Orthorhombic NiPd7Cu2 from first principles

This crystal was built from Pd4Cu (I4/mmm) by replacing 12.5% of the Pd by Ni in an ordered pattern.

Method
We optimised the atoms and lattice with plane-wave PBEsol, keeping the symmetry. For comparison we relaxed it with the hybrid HSE06 and the machine-learned potential MACE-MPA-0.

Computing times, on virtual CPUs of a shared AMD EPYC server
Method | k-points | One run
PBEsol | 8×8×8 | 2.6 min on 2 CPUs
r2SCAN | 8×8×8 | 4.5 min on 2 CPUs
HSE06 | 8×8×8 | 2.5 min on 16 CPUs
MACE-MPA-0 | n/a | under 1 s on 1 CPU
One run is the wall time to compute the 10-atom cell from scratch, at fixed geometry with those k-points, plus any analysis of its bands, orbitals and charges, which differs between methods.

HSE06 tends to make a metal's bands too wide and its moments too large, so a GGA is often nearer to measurement. Bulk NiPd7Cu2 was computed with parallel spins. At its relaxed geometry under PBEsol, the lower of two antiparallel starts ends within 15 meV per magnetic atom, so the true order is left open.

Structure
data_NiPd7Cu2
_symmetry_space_group_name_H-M 'Amm2'
_symmetry_Int_Tables_number 38
_cell_length_a 3.826
_cell_length_b 3.825
_cell_length_c 18.57
_cell_angle_alpha 90
_cell_angle_beta 90
_cell_angle_gamma 90
loop_
_atom_site_label
_atom_site_fract_x
_atom_site_fract_y
_atom_site_fract_z
Cu1 0 0 0.9988
Cu2 0.5 0 0.499
Ni1 0 0 0.8018
Pd1 0.5 0 0.3023
Pd2 0.5 0 0.7016
Pd3 0 0 0.2015
Pd4 0 0 0.5941
Pd5 0.5 0 0.0942
Pd6 0.5 0 0.9033
Pd7 0 0 0.4034

Properties
Property | PBEsol | HSE06 | MACE-MPA-0
Formation energy (eV/atom) | −0.022 | n/a | −0.039
Spin moment per atom (μB) | 0.22 | 0.32 | n/a
Volume per atom (Å³) | 13.59 | n/a | 14.41
Bulk modulus (GPa) | 196 | n/a | 147

It has no band gap in PBEsol, and the states at the Fermi level are mainly Pd d and Ni d. It has none in HSE06 either.

Stability
At 0 K, PBEsol finds no imaginary vibration at the zone centre, though r2SCAN in a DFT program finds it unstable, with imaginary vibration at the zone centre (down to 278i cm⁻¹). Its PBEsol energy of mixing from Pd4Cu and Ni4Cu in the I4/mmm structure is +9 meV/atom.